Relaxed structures: Sn3SiO8

One point defect at a time was put into Sn3SiO8: O vacancy (next to 3 Sn); H interstitial. The perfect cell has 24 atoms. Its lattice was held, and the atoms relaxed.

A neutral H interstitial in Sn3SiO8 (Cmmm), 24-atom cell, relaxed in PBEsol (VASP):
25
Lattice="-4.6195 0 4.6195 4.6288 0 4.6287 -0.0046 6.1838 -4.6241" pbc="T T T"
O -1.501 4.882 -1.405
O 0.807 3.106 -0.933
Sn -0.167 1.51 -0.074
Sn 0.005 4.737 0.006
O -0.827 3.118 0.975
O -0.937 0.041 1.108
O 1.575 1.338 1.211
O 1.511 4.902 1.414
O -3.061 4.809 1.453
Si -2.302 0.039 2.34
Sn 2.338 3.2 2.289
Sn -2.265 3.104 2.39
Si -2.254 6.115 2.353
O 3.044 1.38 3.137
O -1.519 1.383 3.329
O -1.456 4.83 3.252
O 0.99 0.022 3.507
O 0.872 3.122 3.66
Sn 0.126 1.503 4.638
Sn 0.068 4.737 4.67
H -2.432 1.236 5.034
O -0.801 3.103 5.55
O -0.942 0.033 5.699
O 1.57 1.404 6.087
O 0.964 0.05 8.203
